Relaxed structures: Sb2Se2Te

A uniaxial stress strained Sb2Se2Te along [0001]. Positive strain is tensile. The atoms and the rest of the lattice relaxed, so that the only stress is the imposed one.

Sb2Se2Te (R-3m), relaxed in r2SCAN+D4 (VASP):
{"group": "R-3m", "cell": {"a": 4.116, "c": 29.647}, "sites": [["Sb", "6c", 0, 0, 0.4027], ["Se", "6c", 0, 0, 0.2134], ["Te", "3a", 0, 0, 0]]}

Sb2Se2Te (R-3m), -2% uniaxial strain along [0001], relaxed in HSE06+D3 (VASP):
{"group": "R-3m", "cell": {"a": 4.102, "c": 29.105}, "sites": [["Sb", "6c", 0, 0, 0.4032], ["Se", "6c", 0, 0, 0.2127], ["Te", "3a", 0, 0, 0]]}

Sb2Se2Te (R-3m), -2% uniaxial strain along [0001], relaxed in rVV10 (our DFT code):
{"group": "R-3m", "cell": {"a": 4.246, "c": 28.587}, "sites": [["Sb", "6c", 0, 0, 0.4059], ["Se", "6c", 0, 0, 0.2082], ["Te", "3a", 0, 0, 0]]}

Sb2Se2Te (R-3m), -2% uniaxial strain along [0001], relaxed in r2SCAN+D3(BJ) (our DFT code):
{"group": "R-3m", "cell": {"a": 4.129, "c": 28.901}, "sites": [["Sb", "6c", 0, 0, 0.4039], ["Se", "6c", 0, 0, 0.2114], ["Te", "3a", 0, 0, 0]]}

Sb2Se2Te (R-3m), -2% uniaxial strain along [0001], relaxed in r2SCAN+D4 (VASP):
{"group": "R-3m", "cell": {"a": 4.133, "c": 29.054}, "sites": [["Sb", "6c", 0, 0, 0.4036], ["Se", "6c", 0, 0, 0.2119], ["Te", "3a", 0, 0, 0]]}

Sb2Se2Te (R-3m), -1% uniaxial strain along [0001], relaxed in HSE06+D3 (VASP):
{"group": "R-3m", "cell": {"a": 4.095, "c": 29.402}, "sites": [["Sb", "6c", 0, 0, 0.4028], ["Se", "6c", 0, 0, 0.2135], ["Te", "3a", 0, 0, 0]]}

Sb2Se2Te (R-3m), -1% uniaxial strain along [0001], relaxed in rVV10 (our DFT code):
{"group": "R-3m", "cell": {"a": 4.233, "c": 28.878}, "sites": [["Sb", "6c", 0, 0, 0.4056], ["Se", "6c", 0, 0, 0.2087], ["Te", "3a", 0, 0, 0]]}

Sb2Se2Te (R-3m), -1% uniaxial strain along [0001], relaxed in r2SCAN+D3(BJ) (our DFT code):
{"group": "R-3m", "cell": {"a": 4.12, "c": 29.196}, "sites": [["Sb", "6c", 0, 0, 0.4035], ["Se", "6c", 0, 0, 0.2121], ["Te", "3a", 0, 0, 0]]}

Sb2Se2Te (R-3m), -1% uniaxial strain along [0001], relaxed in r2SCAN+D4 (VASP):
{"group": "R-3m", "cell": {"a": 4.124, "c": 29.351}, "sites": [["Sb", "6c", 0, 0, 0.4032], ["Se", "6c", 0, 0, 0.2126], ["Te", "3a", 0, 0, 0]]}

Sb2Se2Te (R-3m), +1% uniaxial strain along [0001], relaxed in HSE06+D3 (VASP):
{"group": "R-3m", "cell": {"a": 4.084, "c": 29.996}, "sites": [["Sb", "6c", 0, 0, 0.4018], ["Se", "6c", 0, 0, 0.2152], ["Te", "3a", 0, 0, 0]]}

Sb2Se2Te (R-3m), +1% uniaxial strain along [0001], relaxed in rVV10 (our DFT code):
{"group": "R-3m", "cell": {"a": 4.212, "c": 29.462}, "sites": [["Sb", "6c", 0, 0, 0.405], ["Se", "6c", 0, 0, 0.2098], ["Te", "3a", 0, 0, 0]]}

Sb2Se2Te (R-3m), +1% uniaxial strain along [0001], relaxed in r2SCAN+D3(BJ) (our DFT code):
{"group": "R-3m", "cell": {"a": 4.105, "c": 29.785}, "sites": [["Sb", "6c", 0, 0, 0.4027], ["Se", "6c", 0, 0, 0.2135], ["Te", "3a", 0, 0, 0]]}

Sb2Se2Te (R-3m), +1% uniaxial strain along [0001], relaxed in r2SCAN+D4 (VASP):
{"group": "R-3m", "cell": {"a": 4.11, "c": 29.944}, "sites": [["Sb", "6c", 0, 0, 0.4023], ["Se", "6c", 0, 0, 0.2142], ["Te", "3a", 0, 0, 0]]}

Sb2Se2Te (R-3m), +2% uniaxial strain along [0001], relaxed in HSE06+D3 (VASP):
{"group": "R-3m", "cell": {"a": 4.08, "c": 30.293}, "sites": [["Sb", "6c", 0, 0, 0.4013], ["Se", "6c", 0, 0, 0.2161], ["Te", "3a", 0, 0, 0]]}

Sb2Se2Te (R-3m), +2% uniaxial strain along [0001], relaxed in rVV10 (our DFT code):
{"group": "R-3m", "cell": {"a": 4.203, "c": 29.753}, "sites": [["Sb", "6c", 0, 0, 0.4046], ["Se", "6c", 0, 0, 0.2105], ["Te", "3a", 0, 0, 0]]}

Sb2Se2Te (R-3m), +2% uniaxial strain along [0001], relaxed in r2SCAN+D3(BJ) (our DFT code):
{"group": "R-3m", "cell": {"a": 4.099, "c": 30.08}, "sites": [["Sb", "6c", 0, 0, 0.4022], ["Se", "6c", 0, 0, 0.2143], ["Te", "3a", 0, 0, 0]]}

Sb2Se2Te (R-3m), +2% uniaxial strain along [0001], relaxed in LDA (VASP):
{"group": "R-3m", "cell": {"a": 4.07, "c": 28.648}, "sites": [["Sb", "6c", 0, 0, 0.405], ["Se", "6c", 0, 0, 0.2084], ["Te", "3a", 0, 0, 0]]}

Sb2Se2Te (R-3m), +2% uniaxial strain along [0001], relaxed in r2SCAN+D4 (VASP):
{"group": "R-3m", "cell": {"a": 4.104, "c": 30.24}, "sites": [["Sb", "6c", 0, 0, 0.4018], ["Se", "6c", 0, 0, 0.215], ["Te", "3a", 0, 0, 0]]}

Sb2Se2Te (R-3m), +2% uniaxial strain along [0001], other dimensions held, relaxed in HSE06+D3 (VASP):
{"group": "R-3m", "cell": {"a": 4.09, "c": 30.293}, "sites": [["Sb", "6c", 0, 0, 0.4013], ["Se", "6c", 0, 0, 0.2163], ["Te", "3a", 0, 0, 0]]}

Sb2Se2Te (R-3m), +2% uniaxial strain along [0001], other dimensions held, relaxed in rVV10 (our DFT code):
{"group": "R-3m", "cell": {"a": 4.222, "c": 29.753}, "sites": [["Sb", "6c", 0, 0, 0.4045], ["Se", "6c", 0, 0, 0.2108], ["Te", "3a", 0, 0, 0]]}

Sb2Se2Te (R-3m), +2% uniaxial strain along [0001], other dimensions held, relaxed in r2SCAN+D3(BJ) (our DFT code):
{"group": "R-3m", "cell": {"a": 4.112, "c": 30.08}, "sites": [["Sb", "6c", 0, 0, 0.4021], ["Se", "6c", 0, 0, 0.2146], ["Te", "3a", 0, 0, 0]]}

Sb2Se2Te (R-3m), +2% uniaxial strain along [0001], other dimensions held, relaxed in r2SCAN+D4 (VASP):
{"group": "R-3m", "cell": {"a": 4.116, "c": 30.24}, "sites": [["Sb", "6c", 0, 0, 0.4017], ["Se", "6c", 0, 0, 0.2152], ["Te", "3a", 0, 0, 0]]}
